Relaxed structures: PtGe2

Films of PtGe2 with (001) faces were cut to different thicknesses. Each has the bulk's composition, and bare surfaces. The in-plane lattice was held at the bulk's, and all atoms relaxed.

The (001) surface of PtGe2 (Pnnm), 4.4 Å film, relaxed in PBEsol (GPAW):
9
Lattice="5.7741 0 0 0 6.2189 0 0 0 15.9129" pbc="T T F"
Pt 2.887 3.109 6.466
Ge 1.942 0.86 6.565
Ge 3.832 5.359 6.565
Pt 0 0 7.956
Ge 4.697 2.297 7.956
Ge 1.077 3.922 7.956
Ge 1.942 0.86 9.348
Ge 3.832 5.359 9.348
Pt 2.887 3.109 9.446

The (001) surface of PtGe2 (Pnnm), 5.8 Å film, relaxed in PBEsol (GPAW):
12
Lattice="5.7741 0 0 0 6.2189 0 0 0 17.3693" pbc="T T F"
Pt 2.887 3.109 6.609
Ge 1.959 0.89 6.743
Ge 3.815 5.329 6.743
Ge 4.834 2.269 7.808
Ge 0.94 3.95 7.808
Pt 0 0 7.913
Pt 2.887 3.109 9.457
Ge 1.947 0.841 9.561
Ge 3.827 5.378 9.561
Ge 4.846 2.219 10.626
Ge 0.928 3.999 10.626
Pt 0 0 10.761

The (001) surface of PtGe2 (Pnnm), 7.3 Å film, relaxed in PBEsol (GPAW):
15
Lattice="5.7741 0 0 0 6.2189 0 0 0 18.8257" pbc="T T F"
Ge 1.923 0.888 6.606
Pt 2.887 3.109 6.607
Ge 3.851 5.331 6.606
Pt 0 0 7.936
Ge 4.808 2.284 7.906
Ge 0.966 3.935 7.906
Ge 1.934 0.803 9.413
Pt 2.887 3.109 9.413
Ge 3.84 5.416 9.413
Pt 0 0 10.89
Ge 4.808 2.284 10.92
Ge 0.966 3.935 10.92
Ge 1.923 0.888 12.22
Pt 2.887 3.109 12.218
Ge 3.851 5.331 12.22
